Relaxed structures: ScAuAg2

In ScAuAg2, every Au atom was replaced by Cu, Zn or Cd. Each began in the structure of ScAuAg2, and the atoms and the lattice relaxed within its symmetry.

ScAuAg2 (P4mm), relaxed in PBEsol (our DFT code):
{"group": "P4mm", "cell": {"a": 3.424, "c": 6.077}, "sites": [["Ag", "1a", 0, 0, 0.4918], ["Ag", "1b", 0.5, 0.5, 0.7256], ["Au", "1b", 0.5, 0.5, 0.2354], ["Sc", "1a", 0, 0, 0.9982]]}

ScAuAg2 (P4mm), relaxed in LDA (VASP):
{"group": "P4mm", "cell": {"a": 3.391, "c": 6.001}, "sites": [["Ag", "1a", 0, 0, 0.4926], ["Ag", "1b", 0.5, 0.5, 0.7252], ["Au", "1b", 0.5, 0.5, 0.2361], ["Sc", "1a", 0, 0, 0.9971]]}

ScAuAg2 (P4mm), relaxed in TM (VASP):
{"group": "P4mm", "cell": {"a": 3.424, "c": 6.139}, "sites": [["Ag", "1a", 0, 0, 0.4916], ["Ag", "1b", 0.5, 0.5, 0.7252], ["Au", "1b", 0.5, 0.5, 0.2379], ["Sc", "1a", 0, 0, 0.9962]]}

ScAuAg2 (P4mm), relaxed in r2SCAN+SOC (our DFT code):
{"group": "P4mm", "cell": {"a": 3.446, "c": 6.171}, "sites": [["Ag", "1a", 0, 0, 0.4919], ["Ag", "1b", 0.5, 0.5, 0.7247], ["Au", "1b", 0.5, 0.5, 0.2336], ["Sc", "1a", 0, 0, 0.0008]]}

ScAuAg2 (P4mm), relaxed in HSE06 (our DFT code):
{"group": "P4mm", "cell": {"a": 3.458, "c": 6.243}, "sites": [["Ag", "1a", 0, 0, 0.4902], ["Ag", "1b", 0.5, 0.5, 0.7254], ["Au", "1b", 0.5, 0.5, 0.2333], ["Sc", "1a", 0, 0, 0.0021]]}

ScAuAg2 (P4mm), relaxed in vdW-DF2 (SIESTA):
{"group": "P4mm", "cell": {"a": 3.556, "c": 6.606}, "sites": [["Ag", "1a", 0, 0, 0.493], ["Ag", "1b", 0.5, 0.5, 0.7364], ["Au", "1b", 0.5, 0.5, 0.2202], ["Sc", "1a", 0, 0, 0.0014]]}

ScCuAg2 (P4mm), relaxed in PBEsol (our DFT code):
{"group": "P4mm", "cell": {"a": 3.315, "c": 6.025}, "sites": [["Ag", "1a", 0, 0, 0.4712], ["Ag", "1b", 0.5, 0.5, 0.7268], ["Cu", "1b", 0.5, 0.5, 0.25], ["Sc", "1a", 0, 0, 0.003]]}

ScCuAg2 (P4mm), relaxed in LDA (VASP):
{"group": "P4mm", "cell": {"a": 3.279, "c": 5.946}, "sites": [["Ag", "1a", 0, 0, 0.4711], ["Ag", "1b", 0.5, 0.5, 0.7264], ["Cu", "1b", 0.5, 0.5, 0.251], ["Sc", "1a", 0, 0, 0.0025]]}

ScCuAg2 (P4mm), relaxed in r2SCAN+SOC (our DFT code):
{"group": "P4mm", "cell": {"a": 3.329, "c": 6.144}, "sites": [["Ag", "1a", 0, 0, 0.4704], ["Ag", "1b", 0.5, 0.5, 0.726], ["Cu", "1b", 0.5, 0.5, 0.2501], ["Sc", "1a", 0, 0, 0.0045]]}

ScCuAg2 (P4mm), relaxed in HSE06 (our DFT code):
{"group": "P4mm", "cell": {"a": 3.363, "c": 6.174}, "sites": [["Ag", "1a", 0, 0, 0.4702], ["Ag", "1b", 0.5, 0.5, 0.7268], ["Cu", "1b", 0.5, 0.5, 0.2501], ["Sc", "1a", 0, 0, 0.0038]]}

ScCuAg2 (P4mm), relaxed in vdW-DF2 (SIESTA):
{"group": "P4mm", "cell": {"a": 3.394, "c": 6.65}, "sites": [["Ag", "1a", 0, 0, 0.4672], ["Ag", "1b", 0.5, 0.5, 0.7417], ["Cu", "1b", 0.5, 0.5, 0.2311], ["Sc", "1a", 0, 0, 0.011]]}

ScZnAg2 (P4mm), relaxed in r2SCAN (our DFT code):
{"group": "P4mm", "cell": {"a": 3.341, "c": 6.359}, "sites": [["Ag", "1a", 0, 0, 0.4713], ["Ag", "1b", 0.5, 0.5, 0.7271], ["Sc", "1a", 0, 0, 0.9935], ["Zn", "1b", 0.5, 0.5, 0.2591]]}

ScZnAg2 (P4mm), relaxed in PBEsol (our DFT code):
{"group": "P4mm", "cell": {"a": 3.328, "c": 6.228}, "sites": [["Ag", "1a", 0, 0, 0.4719], ["Ag", "1b", 0.5, 0.5, 0.7281], ["Sc", "1a", 0, 0, 0.9913], ["Zn", "1b", 0.5, 0.5, 0.2596]]}

ScZnAg2 (P4mm), relaxed in LDA (VASP):
{"group": "P4mm", "cell": {"a": 3.287, "c": 6.155}, "sites": [["Ag", "1a", 0, 0, 0.4719], ["Ag", "1b", 0.5, 0.5, 0.7277], ["Sc", "1a", 0, 0, 0.9913], ["Zn", "1b", 0.5, 0.5, 0.26]]}

ScZnAg2 (P4mm), relaxed in r2SCAN+SOC (our DFT code):
{"group": "P4mm", "cell": {"a": 3.341, "c": 6.354}, "sites": [["Ag", "1a", 0, 0, 0.4713], ["Ag", "1b", 0.5, 0.5, 0.7271], ["Sc", "1a", 0, 0, 0.9933], ["Zn", "1b", 0.5, 0.5, 0.2593]]}

ScZnAg2 (P4mm), relaxed in HSE06 (our DFT code):
{"group": "P4mm", "cell": {"a": 3.334, "c": 6.535}, "sites": [["Ag", "1a", 0, 0, 0.4716], ["Ag", "1b", 0.5, 0.5, 0.7292], ["Sc", "1a", 0, 0, 0.9915], ["Zn", "1b", 0.5, 0.5, 0.2587]]}

ScZnAg2 (P4mm), relaxed in vdW-DF2 (SIESTA):
{"group": "P4mm", "cell": {"a": 3.454, "c": 6.61}, "sites": [["Ag", "1a", 0, 0, 0.4704], ["Ag", "1b", 0.5, 0.5, 0.7418], ["Sc", "1a", 0, 0, 0.9982], ["Zn", "1b", 0.5, 0.5, 0.2406]]}

ScCdAg2 (P4mm), relaxed in PBEsol (our DFT code):
{"group": "P4mm", "cell": {"a": 3.433, "c": 6.355}, "sites": [["Ag", "1a", 0, 0, 0.4919], ["Ag", "1b", 0.5, 0.5, 0.7316], ["Cd", "1b", 0.5, 0.5, 0.2561], ["Sc", "1a", 0, 0, 0.9715]]}

ScCdAg2 (P4mm), relaxed in LDA (VASP):
{"group": "P4mm", "cell": {"a": 3.394, "c": 6.271}, "sites": [["Ag", "1a", 0, 0, 0.4924], ["Ag", "1b", 0.5, 0.5, 0.7314], ["Cd", "1b", 0.5, 0.5, 0.2557], ["Sc", "1a", 0, 0, 0.9715]]}

ScCdAg2 (P4mm), relaxed in TM (VASP):
{"group": "P4mm", "cell": {"a": 3.422, "c": 6.462}, "sites": [["Ag", "1a", 0, 0, 0.4924], ["Ag", "1b", 0.5, 0.5, 0.7277], ["Cd", "1b", 0.5, 0.5, 0.2572], ["Sc", "1a", 0, 0, 0.9736]]}

ScCdAg2 (P4mm), relaxed in r2SCAN+SOC (our DFT code):
{"group": "P4mm", "cell": {"a": 3.449, "c": 6.497}, "sites": [["Ag", "1a", 0, 0, 0.4925], ["Ag", "1b", 0.5, 0.5, 0.7304], ["Cd", "1b", 0.5, 0.5, 0.2564], ["Sc", "1a", 0, 0, 0.9718]]}

ScCdAg2 (P4mm), relaxed in HSE06 (our DFT code):
{"group": "P4mm", "cell": {"a": 3.448, "c": 6.626}, "sites": [["Ag", "1a", 0, 0, 0.4934], ["Ag", "1b", 0.5, 0.5, 0.732], ["Cd", "1b", 0.5, 0.5, 0.2564], ["Sc", "1a", 0, 0, 0.9693]]}

ScCdAg2 (P4mm), relaxed in vdW-DF2 (SIESTA):
{"group": "P4mm", "cell": {"a": 3.586, "c": 6.763}, "sites": [["Ag", "1a", 0, 0, 0.4928], ["Ag", "1b", 0.5, 0.5, 0.7426], ["Cd", "1b", 0.5, 0.5, 0.2429], ["Sc", "1a", 0, 0, 0.9727]]}

ScZnAg2 (P4mm), held on the lattice of ScAuAg2, relaxed in r2SCAN (our DFT code):
{"group": "P4mm", "cell": {"a": 3.45, "c": 6.18}, "sites": [["Ag", "1a", 0, 0, 0.473], ["Ag", "1b", 0.5, 0.5, 0.7282], ["Sc", "1a", 0, 0, 0.991], ["Zn", "1b", 0.5, 0.5, 0.2588]]}

ScZnAg2 (P4mm), held on the lattice of ScAuAg2, relaxed in PBEsol (our DFT code):
{"group": "P4mm", "cell": {"a": 3.424, "c": 6.077}, "sites": [["Ag", "1a", 0, 0, 0.4732], ["Ag", "1b", 0.5, 0.5, 0.7291], ["Sc", "1a", 0, 0, 0.9889], ["Zn", "1b", 0.5, 0.5, 0.2597]]}

ScZnAg2 (P4mm), held on the lattice of ScAuAg2, relaxed in LDA (VASP):
{"group": "P4mm", "cell": {"a": 3.392, "c": 6.0}, "sites": [["Ag", "1a", 0, 0, 0.4733], ["Ag", "1b", 0.5, 0.5, 0.7287], ["Sc", "1a", 0, 0, 0.9886], ["Zn", "1b", 0.5, 0.5, 0.2604]]}

ScZnAg2 (P4mm), held on the lattice of ScAuAg2, relaxed in r2SCAN+SOC (our DFT code):
{"group": "P4mm", "cell": {"a": 3.446, "c": 6.171}, "sites": [["Ag", "1a", 0, 0, 0.473], ["Ag", "1b", 0.5, 0.5, 0.7282], ["Sc", "1a", 0, 0, 0.9908], ["Zn", "1b", 0.5, 0.5, 0.2589]]}

ScZnAg2 (P4mm), held on the lattice of ScAuAg2, relaxed in HSE06 (our DFT code):
{"group": "P4mm", "cell": {"a": 3.458, "c": 6.242}, "sites": [["Ag", "1a", 0, 0, 0.4733], ["Ag", "1b", 0.5, 0.5, 0.732], ["Sc", "1a", 0, 0, 0.9873], ["Zn", "1b", 0.5, 0.5, 0.2584]]}

ScZnAg2 (P4mm), held on the lattice of ScAuAg2, relaxed in vdW-DF2 (SIESTA):
{"group": "P4mm", "cell": {"a": 3.556, "c": 6.606}, "sites": [["Ag", "1a", 0, 0, 0.4706], ["Ag", "1b", 0.5, 0.5, 0.7441], ["Sc", "1a", 0, 0, 0.9968], ["Zn", "1b", 0.5, 0.5, 0.2395]]}
